Relaxed structures: Zr2GaC

In Zr2GaC, one Ga atom in 7 was replaced by Li, Ge or In. All runs used one cell of 28 atoms, in which the atoms and the lattice relaxed.

Zr2GaC (R3m), relaxed in BEEF-vdW (VASP):
{"group": "R3m", "cell": {"a": 3.321, "c": 21.616}, "sites": [["C", "3a", 0, 0, 0.6092], ["Ga", "3a", 0, 0, 0.4413], ["Zr", "3a", 0, 0, 0.216], ["Zr", "3a", 0, 0, 0]]}

Zr2GaC (R3m), relaxed in r2SCAN+SOC (our DFT code):
{"group": "R3m", "cell": {"a": 3.317, "c": 21.46}, "sites": [["C", "3a", 0, 0, 0.6094], ["Ga", "3a", 0, 0, 0.4413], ["Zr", "3a", 0, 0, 0.0003], ["Zr", "3a", 0, 0, 0.2156]]}

Zr2GaC (R3m), relaxed in HSE06 (our DFT code):
{"group": "R3m", "cell": {"a": 3.303, "c": 21.521}, "sites": [["C", "3a", 0, 0, 0.3907], ["Ga", "3a", 0, 0, 0.5586], ["Zr", "3a", 0, 0, 0.0003], ["Zr", "3a", 0, 0, 0.7838]]}

Li substituting for Ga in Zr2GaC (R3m), 1 in 7, relaxed in r2SCAN (our DFT code):
{"group": "R3", "cell": {"a": 8.788, "c": 21.509}, "sites": [["C", "3a", 0, 0, 0.1812], ["C", "9b", 0.0465, 0.238, 0.8457], ["C", "9b", 0.1447, 0.7145, 0.1822], ["Ga", "9b", 0.0519, 0.4563, 0.3462], ["Ga", "9b", 0.1198, 0.7142, 0.0128], ["Li", "3a", 0, 0, 0.0136], ["Zr", "3a", 0, 0, 0.5742], ["Zr", "3a", 0, 0, 0.7838], ["Zr", "9b", 0.045, 0.2381, 0.2395], ["Zr", "9b", 0.0454, 0.2355, 0.4532], ["Zr", "9b", 0.1404, 0.7128, 0.7893], ["Zr", "9b", 0.1421, 0.7146, 0.569]]}

Li substituting for Ga in Zr2GaC (R3m), 1 in 7, relaxed in PBEsol (our DFT code):
{"group": "R3", "cell": {"a": 8.701, "c": 21.36}, "sites": [["C", "3a", 0, 0, 0.2487], ["C", "9b", 0.0476, 0.8107, 0.9136], ["C", "9b", 0.1423, 0.429, 0.2491], ["Ga", "9b", 0.0452, 0.7939, 0.0826], ["Ga", "9b", 0.1296, 0.3998, 0.4158], ["Li", "3a", 0, 0, 0.4146], ["Zr", "3a", 0, 0, 0.6435], ["Zr", "3a", 0, 0, 0.8546], ["Zr", "9b", 0.0469, 0.8066, 0.3065], ["Zr", "9b", 0.0481, 0.8081, 0.5254], ["Zr", "9b", 0.1411, 0.4293, 0.8562], ["Zr", "9b", 0.1431, 0.4309, 0.6416]]}

Li substituting for Ga in Zr2GaC (R3m), 1 in 7, relaxed in BEEF-vdW (VASP):
{"group": "R3", "cell": {"a": 8.793, "c": 21.66}, "sites": [["C", "3a", 0, 0, 0.8942], ["C", "9b", 0.0469, 0.2379, 0.5607], ["C", "9b", 0.1436, 0.7141, 0.8959], ["Ga", "9b", 0.0614, 0.2616, 0.3937], ["Ga", "9b", 0.1296, 0.7128, 0.727], ["Li", "3a", 0, 0, 0.728], ["Zr", "3a", 0, 0, 0.2873], ["Zr", "3a", 0, 0, 0.5001], ["Zr", "9b", 0.0455, 0.2375, 0.9528], ["Zr", "9b", 0.0457, 0.2362, 0.1683], ["Zr", "9b", 0.1403, 0.7139, 0.5032], ["Zr", "9b", 0.1417, 0.7148, 0.2839]]}

Li substituting for Ga in Zr2GaC (R3m), 1 in 7, relaxed in r2SCAN+SOC (our DFT code):
{"group": "R3", "cell": {"a": 8.787, "c": 21.506}, "sites": [["C", "3a", 0, 0, 0.7527], ["C", "9b", 0.0464, 0.238, 0.4171], ["C", "9b", 0.1448, 0.7145, 0.7536], ["Ga", "9b", 0.0508, 0.4554, 0.9176], ["Ga", "9b", 0.119, 0.7138, 0.5842], ["Li", "3a", 0, 0, 0.585], ["Zr", "3a", 0, 0, 0.1457], ["Zr", "3a", 0, 0, 0.3551], ["Zr", "9b", 0.0449, 0.2382, 0.811], ["Zr", "9b", 0.0454, 0.2354, 0.0246], ["Zr", "9b", 0.1405, 0.7127, 0.3608], ["Zr", "9b", 0.1422, 0.7146, 0.1404]]}

Li substituting for Ga in Zr2GaC (R3m), 1 in 7, relaxed in HSE06 (our DFT code):
{"group": "R3", "cell": {"a": 8.752, "c": 21.563}, "sites": [["C", "3a", 0, 0, 0.2488], ["C", "9b", 0.0474, 0.8105, 0.9135], ["C", "9b", 0.1424, 0.4288, 0.2489], ["Ga", "9b", 0.0447, 0.7912, 0.0825], ["Ga", "9b", 0.1292, 0.3981, 0.4157], ["Li", "3a", 0, 0, 0.4146], ["Zr", "3a", 0, 0, 0.6426], ["Zr", "3a", 0, 0, 0.8557], ["Zr", "9b", 0.0471, 0.8065, 0.306], ["Zr", "9b", 0.0484, 0.8081, 0.5261], ["Zr", "9b", 0.141, 0.4292, 0.8571], ["Zr", "9b", 0.1427, 0.4308, 0.6411]]}

Ge substituting for Ga in Zr2GaC (R3m), 1 in 7, relaxed in r2SCAN (our DFT code):
{"group": "R3", "cell": {"a": 8.784, "c": 21.315}, "sites": [["C", "3a", 0, 0, 0.2507], ["C", "9b", 0.0469, 0.8081, 0.9147], ["C", "9b", 0.1443, 0.4295, 0.2464], ["Ga", "9b", 0.0457, 0.821, 0.0827], ["Ga", "9b", 0.1383, 0.4481, 0.4157], ["Ge", "3a", 0, 0, 0.416], ["Zr", "3a", 0, 0, 0.6398], ["Zr", "3a", 0, 0, 0.8571], ["Zr", "9b", 0.0482, 0.8084, 0.5213], ["Zr", "9b", 0.0487, 0.8082, 0.3104], ["Zr", "9b", 0.143, 0.4281, 0.6411], ["Zr", "9b", 0.1453, 0.4305, 0.8578]]}

Ge substituting for Ga in Zr2GaC (R3m), 1 in 7, relaxed in PBEsol (our DFT code):
{"group": "R3", "cell": {"a": 8.694, "c": 21.209}, "sites": [["C", "3a", 0, 0, 0.7501], ["C", "9b", 0.0481, 0.2376, 0.4194], ["C", "9b", 0.142, 0.7139, 0.7519], ["Ga", "9b", 0.0341, 0.2283, 0.2509], ["Ga", "9b", 0.1504, 0.7141, 0.5841], ["Ge", "3a", 0, 0, 0.5841], ["Zr", "3a", 0, 0, 0.1433], ["Zr", "3a", 0, 0, 0.3594], ["Zr", "9b", 0.048, 0.2384, 0.0256], ["Zr", "9b", 0.048, 0.2368, 0.8094], ["Zr", "9b", 0.142, 0.7149, 0.3571], ["Zr", "9b", 0.1424, 0.7147, 0.1447]]}

Ge substituting for Ga in Zr2GaC (R3m), 1 in 7, relaxed in BEEF-vdW (VASP):
{"group": "R3", "cell": {"a": 8.789, "c": 21.497}, "sites": [["C", "3a", 0, 0, 0.7504], ["C", "9b", 0.048, 0.2376, 0.4195], ["C", "9b", 0.1421, 0.714, 0.7521], ["Ga", "9b", 0.0363, 0.2302, 0.2509], ["Ga", "9b", 0.149, 0.7145, 0.5841], ["Ge", "3a", 0, 0, 0.584], ["Zr", "3a", 0, 0, 0.143], ["Zr", "3a", 0, 0, 0.3596], ["Zr", "9b", 0.048, 0.2383, 0.0259], ["Zr", "9b", 0.048, 0.237, 0.809], ["Zr", "9b", 0.1422, 0.7148, 0.3576], ["Zr", "9b", 0.1425, 0.7146, 0.1441]]}

Ge substituting for Ga in Zr2GaC (R3m), 1 in 7, relaxed in r2SCAN+SOC (our DFT code):
{"group": "R3", "cell": {"a": 8.784, "c": 21.31}, "sites": [["C", "3a", 0, 0, 0.1779], ["C", "9b", 0.0482, 0.2372, 0.8488], ["C", "9b", 0.1414, 0.7136, 0.1805], ["Ga", "9b", 0.0234, 0.2185, 0.6796], ["Ga", "9b", 0.1544, 0.7122, 0.0125], ["Ge", "3a", 0, 0, 0.0126], ["Zr", "3a", 0, 0, 0.5714], ["Zr", "3a", 0, 0, 0.7888], ["Zr", "9b", 0.0481, 0.2361, 0.2374], ["Zr", "9b", 0.0481, 0.2385, 0.4542], ["Zr", "9b", 0.1416, 0.7153, 0.7848], ["Zr", "9b", 0.1417, 0.7149, 0.574]]}

Ge substituting for Ga in Zr2GaC (R3m), 1 in 7, relaxed in HSE06 (our DFT code):
{"group": "R3", "cell": {"a": 8.742, "c": 21.39}, "sites": [["C", "3a", 0, 0, 0.2499], ["C", "9b", 0.0472, 0.8086, 0.9146], ["C", "9b", 0.1438, 0.4292, 0.247], ["Ga", "9b", 0.048, 0.8177, 0.0825], ["Ga", "9b", 0.1384, 0.4392, 0.4156], ["Ge", "3a", 0, 0, 0.4159], ["Zr", "3a", 0, 0, 0.6401], ["Zr", "3a", 0, 0, 0.8574], ["Zr", "9b", 0.0479, 0.809, 0.5227], ["Zr", "9b", 0.0483, 0.8088, 0.3091], ["Zr", "9b", 0.1431, 0.4283, 0.6405], ["Zr", "9b", 0.1446, 0.43, 0.8581]]}

In substituting for Ga in Zr2GaC (R3m), 1 in 7, relaxed in r2SCAN (our DFT code):
{"group": "R3", "cell": {"a": 8.789, "c": 21.662}, "sites": [["C", "3a", 0, 0, 0.1816], ["C", "9b", 0.0474, 0.2381, 0.8475], ["C", "9b", 0.1438, 0.7148, 0.1805], ["Ga", "9b", 0.0477, 0.233, 0.6794], ["Ga", "9b", 0.1403, 0.71, 0.0128], ["In", "3a", 0, 0, 0.0129], ["Zr", "3a", 0, 0, 0.5709], ["Zr", "3a", 0, 0, 0.7876], ["Zr", "9b", 0.047, 0.2381, 0.4536], ["Zr", "9b", 0.0473, 0.2386, 0.2384], ["Zr", "9b", 0.1415, 0.7153, 0.5704], ["Zr", "9b", 0.1416, 0.7147, 0.7886]]}

In substituting for Ga in Zr2GaC (R3m), 1 in 7, relaxed in PBEsol (our DFT code):
{"group": "R3", "cell": {"a": 8.704, "c": 21.517}, "sites": [["C", "3a", 0, 0, 0.7525], ["C", "9b", 0.0473, 0.238, 0.4187], ["C", "9b", 0.1438, 0.7148, 0.7517], ["Ga", "9b", 0.0471, 0.2336, 0.2509], ["Ga", "9b", 0.1415, 0.7104, 0.5842], ["In", "3a", 0, 0, 0.5843], ["Zr", "3a", 0, 0, 0.1425], ["Zr", "3a", 0, 0, 0.3591], ["Zr", "9b", 0.0471, 0.2381, 0.0252], ["Zr", "9b", 0.0473, 0.2385, 0.8098], ["Zr", "9b", 0.1414, 0.7151, 0.142], ["Zr", "9b", 0.1416, 0.7146, 0.36]]}

In substituting for Ga in Zr2GaC (R3m), 1 in 7, relaxed in BEEF-vdW (VASP):
{"group": "R3", "cell": {"a": 8.801, "c": 21.816}, "sites": [["C", "3a", 0, 0, 0.7527], ["C", "9b", 0.0474, 0.238, 0.4187], ["C", "9b", 0.1439, 0.7148, 0.7519], ["Ga", "9b", 0.0473, 0.2342, 0.2509], ["Ga", "9b", 0.1415, 0.7105, 0.5842], ["In", "3a", 0, 0, 0.5843], ["Zr", "3a", 0, 0, 0.1421], ["Zr", "3a", 0, 0, 0.3594], ["Zr", "9b", 0.0471, 0.238, 0.0256], ["Zr", "9b", 0.0472, 0.2385, 0.8094], ["Zr", "9b", 0.1415, 0.7152, 0.1415], ["Zr", "9b", 0.1415, 0.7146, 0.3604]]}

In substituting for Ga in Zr2GaC (R3m), 1 in 7, relaxed in r2SCAN+SOC (our DFT code):
{"group": "R3", "cell": {"a": 8.788, "c": 21.659}, "sites": [["C", "3a", 0, 0, 0.1816], ["C", "9b", 0.0474, 0.2381, 0.8474], ["C", "9b", 0.1438, 0.7148, 0.1805], ["Ga", "9b", 0.0478, 0.2331, 0.6794], ["Ga", "9b", 0.1403, 0.71, 0.0128], ["In", "3a", 0, 0, 0.0129], ["Zr", "3a", 0, 0, 0.5709], ["Zr", "3a", 0, 0, 0.7876], ["Zr", "9b", 0.047, 0.2381, 0.4536], ["Zr", "9b", 0.0473, 0.2386, 0.2384], ["Zr", "9b", 0.1415, 0.7153, 0.5704], ["Zr", "9b", 0.1416, 0.7147, 0.7886]]}

In substituting for Ga in Zr2GaC (R3m), 1 in 7, relaxed in HSE06 (our DFT code):
{"group": "R3", "cell": {"a": 8.752, "c": 21.705}, "sites": [["C", "3a", 0, 0, 0.8955], ["C", "9b", 0.0475, 0.2381, 0.5617], ["C", "9b", 0.1437, 0.7147, 0.8948], ["Ga", "9b", 0.0467, 0.2336, 0.3938], ["Ga", "9b", 0.1416, 0.7103, 0.7272], ["In", "3a", 0, 0, 0.7272], ["Zr", "3a", 0, 0, 0.2847], ["Zr", "3a", 0, 0, 0.5024], ["Zr", "9b", 0.0471, 0.238, 0.1686], ["Zr", "9b", 0.0473, 0.2384, 0.9519], ["Zr", "9b", 0.1416, 0.7152, 0.2842], ["Zr", "9b", 0.1417, 0.7146, 0.5033]]}
